Relaxed structures: Ni2GeO4

In Ni2GeO4, one Ge atom in 8 was replaced by Co, Cu or Se. All runs used one cell of 56 atoms, in which the atoms and the lattice relaxed.

Ni2GeO4 (Fd-3m), spin-polarized, relaxed in r2SCAN0:
{"group": "Fd-3m", "origin": 2, "cell": {"a": 8.183}, "sites": [["Ge", "8a", 0.125, 0.125, 0.125], ["Ni", "16d", 0, 0, 0.5], ["O", "32e", 0.0006, 0.0006, 0.2494]]}

Co substituting for Ge in Ni2GeO4 (Fd-3m), 1 in 8, spin-polarized, relaxed in r2SCAN (doubtful: the run may have ended in a false, metastable or unconverged electronic or spin state):
{"group": "P-43m", "cell": {"a": 8.216}, "sites": [["Co", "1a", 0, 0, 0], ["Ge", "3c", 0, 0.5, 0.5], ["Ge", "4e", 0.249, 0.249, 0.249], ["Ni", "4e", 0.3753, 0.3753, 0.6247], ["Ni", "12i", 0.1255, 0.1255, 0.6267], ["O", "4e", 0.1342, 0.1342, 0.8658], ["O", "4e", 0.3744, 0.3744, 0.3744], ["O", "12i", 0.1243, 0.1243, 0.3762], ["O", "12i", 0.1258, 0.3755, 0.6245]]}

Co substituting for Ge in Ni2GeO4 (Fd-3m), 1 in 8, spin-polarized, relaxed in PBEsol:
{"group": "P-43m", "cell": {"a": 8.188}, "sites": [["Co", "1a", 0, 0, 0], ["Ge", "3c", 0, 0.5, 0.5], ["Ge", "4e", 0.2488, 0.2488, 0.2488], ["Ni", "4e", 0.3754, 0.3754, 0.6246], ["Ni", "12i", 0.1251, 0.1251, 0.6281], ["O", "4e", 0.1333, 0.1333, 0.8667], ["O", "4e", 0.3759, 0.3759, 0.3759], ["O", "12i", 0.1228, 0.1228, 0.3781], ["O", "12i", 0.1273, 0.3739, 0.6261]]}

Co substituting for Ge in Ni2GeO4 (Fd-3m), 1 in 8, spin-polarized, relaxed in r2SCAN+rVV10 (doubtful: the run may have ended in a false, metastable or unconverged electronic or spin state):
{"group": "P-43m", "cell": {"a": 8.194}, "sites": [["Co", "1a", 0, 0, 0], ["Ge", "3c", 0, 0.5, 0.5], ["Ge", "4e", 0.2489, 0.2489, 0.2489], ["Ni", "4e", 0.3753, 0.3753, 0.6247], ["Ni", "12i", 0.1255, 0.1255, 0.6267], ["O", "4e", 0.134, 0.134, 0.866], ["O", "4e", 0.3745, 0.3745, 0.3745], ["O", "12i", 0.1242, 0.1242, 0.3764], ["O", "12i", 0.1259, 0.3754, 0.6246]]}

Cu substituting for Ge in Ni2GeO4 (Fd-3m), 1 in 8, spin-polarized, relaxed in r2SCAN (doubtful):
{"group": "P-43m", "cell": {"a": 8.211}, "sites": [["Cu", "1a", 0, 0, 0], ["Ge", "3c", 0, 0.5, 0.5], ["Ge", "4e", 0.2486, 0.2486, 0.2486], ["Ni", "4e", 0.3755, 0.3755, 0.6245], ["Ni", "12i", 0.1257, 0.1257, 0.6269], ["O", "4e", 0.1337, 0.1337, 0.8663], ["O", "4e", 0.3742, 0.3742, 0.3742], ["O", "12i", 0.1243, 0.1243, 0.3761], ["O", "12i", 0.1259, 0.3755, 0.6245]]}

Cu substituting for Ge in Ni2GeO4 (Fd-3m), 1 in 8, spin-polarized, relaxed in PBEsol:
{"group": "P-43m", "cell": {"a": 8.186}, "sites": [["Cu", "1a", 0, 0, 0], ["Ge", "3c", 0, 0.5, 0.5], ["Ge", "4e", 0.2478, 0.2478, 0.2478], ["Ni", "4e", 0.3758, 0.3758, 0.6242], ["Ni", "12i", 0.1258, 0.1258, 0.628], ["O", "4e", 0.1365, 0.1365, 0.8635], ["O", "4e", 0.3752, 0.3752, 0.3752], ["O", "12i", 0.1223, 0.1223, 0.378], ["O", "12i", 0.1278, 0.3743, 0.6257]]}

Cu substituting for Ge in Ni2GeO4 (Fd-3m), 1 in 8, spin-polarized, relaxed in r2SCAN+rVV10 (doubtful):
{"group": "P-43m", "cell": {"a": 8.189}, "sites": [["Cu", "1a", 0, 0, 0], ["Ge", "3c", 0, 0.5, 0.5], ["Ge", "4e", 0.2485, 0.2485, 0.2485], ["Ni", "4e", 0.3755, 0.3755, 0.6245], ["Ni", "12i", 0.1256, 0.1256, 0.6269], ["O", "4e", 0.1335, 0.1335, 0.8665], ["O", "4e", 0.3744, 0.3744, 0.3744], ["O", "12i", 0.1241, 0.1241, 0.3763], ["O", "12i", 0.126, 0.3753, 0.6247]]}

Se substituting for Ge in Ni2GeO4 (Fd-3m), 1 in 8, spin-polarized, relaxed in r2SCAN:
{"group": "P-43m", "cell": {"a": 8.254}, "sites": [["Ge", "3c", 0, 0.5, 0.5], ["Ge", "4e", 0.2497, 0.2497, 0.2497], ["Ni", "4e", 0.3755, 0.3755, 0.6245], ["Ni", "12i", 0.1267, 0.1267, 0.6215], ["O", "4e", 0.1362, 0.1362, 0.8638], ["O", "4e", 0.3747, 0.3747, 0.3747], ["O", "12i", 0.1243, 0.1243, 0.3735], ["O", "12i", 0.1259, 0.3761, 0.6239], ["Se", "1a", 0, 0, 0]]}

Se substituting for Ge in Ni2GeO4 (Fd-3m), 1 in 8, spin-polarized, relaxed in PBEsol:
{"group": "P-43m", "cell": {"a": 8.229}, "sites": [["Ge", "3c", 0, 0.5, 0.5], ["Ge", "4e", 0.2495, 0.2495, 0.2495], ["Ni", "4e", 0.3757, 0.3757, 0.6243], ["Ni", "12i", 0.1266, 0.1266, 0.6221], ["O", "4e", 0.1383, 0.1383, 0.8617], ["O", "4e", 0.376, 0.376, 0.376], ["O", "12i", 0.1226, 0.1226, 0.375], ["O", "12i", 0.1275, 0.3748, 0.6252], ["Se", "1a", 0, 0, 0]]}

Se substituting for Ge in Ni2GeO4 (Fd-3m), 1 in 8, spin-polarized, relaxed in r2SCAN+rVV10:
{"group": "P-43m", "cell": {"a": 8.232}, "sites": [["Ge", "3c", 0, 0.5, 0.5], ["Ge", "4e", 0.2497, 0.2497, 0.2497], ["Ni", "4e", 0.3755, 0.3755, 0.6245], ["Ni", "12i", 0.1267, 0.1267, 0.6215], ["O", "4e", 0.1363, 0.1363, 0.8637], ["O", "4e", 0.3748, 0.3748, 0.3748], ["O", "12i", 0.1241, 0.1241, 0.3735], ["O", "12i", 0.126, 0.376, 0.624], ["Se", "1a", 0, 0, 0]]}

Se substituting for Ge in Ni2GeO4 (Fd-3m), 1 in 8, spin-polarized, relaxed in HSE06:
{"group": "P-43m", "cell": {"a": 8.261}, "sites": [["Ge", "3c", 0, 0.5, 0.5], ["Ge", "4e", 0.2499, 0.2499, 0.2499], ["Ni", "4e", 0.3754, 0.3754, 0.6246], ["Ni", "12i", 0.1267, 0.1267, 0.6215], ["O", "4e", 0.1338, 0.1338, 0.8662], ["O", "4e", 0.3743, 0.3743, 0.3743], ["O", "12i", 0.125, 0.125, 0.3732], ["O", "12i", 0.1252, 0.3765, 0.6235], ["Se", "1a", 0, 0, 0]]}

Se substituting for Ge in Ni2GeO4 (Fd-3m), 1 in 8, spin-polarized, relaxed in r2SCAN0:
{"group": "P-43m", "cell": {"a": 8.215}, "sites": [["Ge", "3c", 0, 0.5, 0.5], ["Ge", "4e", 0.2499, 0.2499, 0.2499], ["Ni", "4e", 0.3754, 0.3754, 0.6246], ["Ni", "12i", 0.1267, 0.1267, 0.6214], ["O", "4e", 0.1339, 0.1339, 0.8661], ["O", "4e", 0.374, 0.374, 0.374], ["O", "12i", 0.125, 0.3768, 0.6232], ["O", "12i", 0.1252, 0.1252, 0.3728], ["Se", "1a", 0, 0, 0]]}
